Orthorhombic Hf3Zr3Ta2N2 from first principles

Hf3Zr3Ta2N2 was modelled from Ti3TaN (Pm-3m) by replacing 50% of the Ti by Zr in an ordered pattern, then replacing Ti by Hf.

Structure relaxed by r2SCAN in a DFT program. Relaxed separately: the hybrid HSE06, PBEsol and the machine-learned potential PET-OMAD-S.

Computing times, on virtual CPUs of a shared Intel Xeon server
Method | k-points | One run
r2SCAN | 8×8×8 | 4.2 min on 1 CPU
PBEsol | 8×8×8 | 2.4 min on 1 CPU
r2SCAN+SOC | 8×8×8 | 2.6 min on 4 CPUs
HSE06 | 8×8×8 | 91 s on 16 CPUs
HISS | 8×8×8 | 95 s on 16 CPUs
PET-OMAD-S | n/a | under 1 s on 1 CPU
One run is the wall time to compute the 10-atom cell from scratch, at fixed geometry with those k-points, plus any analysis of its bands, orbitals and charges, which differs between methods.

HSE06 tends to make a metal's bands too wide and its moments too large, so a GGA is often nearer to measurement. The density of states is a broadened average over interpolated bands, and can be 20% or more from the value at the Fermi level itself.

Property | r2SCAN | HSE06 | PBEsol | PET-OMAD-S
Formation energy (eV/atom) | −0.749 | −0.717 | −0.730 | −0.775
Volume per atom (Å³) | 17.82 | 17.82 | 17.36 | 17.35
Bulk modulus (GPa) | n/a | n/a | 174 | 152
Density of states at E_F (states/eV per atom) | 0.55 | 0.45 | 0.59 | n/a
Shear modulus (GPa) | n/a | n/a | 96 | 70
Debye temperature from elasticity (K) | n/a | n/a | 369 | 318

It has no band gap in r2SCAN, and the states at the Fermi level are mainly Ta d, Zr d and Hf d. It has none in HSE06 or HISS either.

At 0 K, PET-OMAD-S finds it unstable, with imaginary vibration in a supercell of 80 atoms (down to 29i cm⁻¹).

{"space_group": "Fmmm (No. 69)", "abc_angstrom": [8.815, 8.94, 9.048], "angles": [90, 90, 90], "sites": [["N", "8h", 0, 0.2525, 0], ["Hf", "4b", 0, 0, 0.5], ["Zr", "4a", 0, 0, 0], ["Hf", "8e", 0.25, 0.25, 0], ["Zr", "8c", 0, 0.25, 0.25], ["Ta", "8d", 0.25, 0, 0.25]]}